Relaxed structures: ZrTa3Si4

Shear strain was applied to ZrTa3Si4 between [001] and [010]. The strain is the decrease of the right angle between them, in hundredths of a radian. Indices refer to the conventional cell of the ordered crystal (Pm). Only the atoms relaxed in the strained cells.

ZrTa3Si4 (Pm), +1.8% shear strain between [001] and [010], relaxed in PBEsol (VASP):
8
Lattice="-0.0645 -0.0006 -5.0395 0.034 3.7793 0 6.5242 0.0587 0" pbc="T T T"
Zr 5.351 3.824 -4.388
Si 3.463 1.92 -4.342
Si 0.304 1.891 -3.202
Ta 2.109 3.795 -3.163
Ta 4.399 1.93 -1.883
Si 6.238 0.059 -1.822
Si 2.946 0.027 -0.717
Ta 1.165 1.905 -0.64

ZrTa3Si4 (Pm), +3.6% shear strain between [001] and [010], relaxed in PBEsol (VASP):
8
Lattice="-0.0645 -0.0012 -5.0395 0.068 3.7793 0 6.5242 0.1175 0" pbc="T T T"
Zr 5.386 3.868 -4.39
Si 3.48 1.95 -4.343
Si 0.32 1.891 -3.201
Ta 2.144 3.811 -3.162
Ta 4.414 1.97 -1.885
Si 6.239 0.117 -1.823
Si 2.946 0.054 -0.716
Ta 1.182 1.92 -0.638

ZrTa3Si4 (Pm), +5.4% shear strain between [001] and [010], relaxed in PBEsol (VASP):
8
Lattice="-0.0645 -0.0017 -5.0395 0.102 3.7793 0 6.5242 0.1762 0" pbc="T T T"
Zr 5.421 3.912 -4.393
Si 3.497 1.98 -4.346
Si 0.335 1.892 -3.199
Ta 2.18 3.826 -3.159
Ta 4.427 2.011 -1.888
Si 6.24 0.176 -1.824
Si 2.947 0.081 -0.714
Ta 1.199 1.936 -0.634
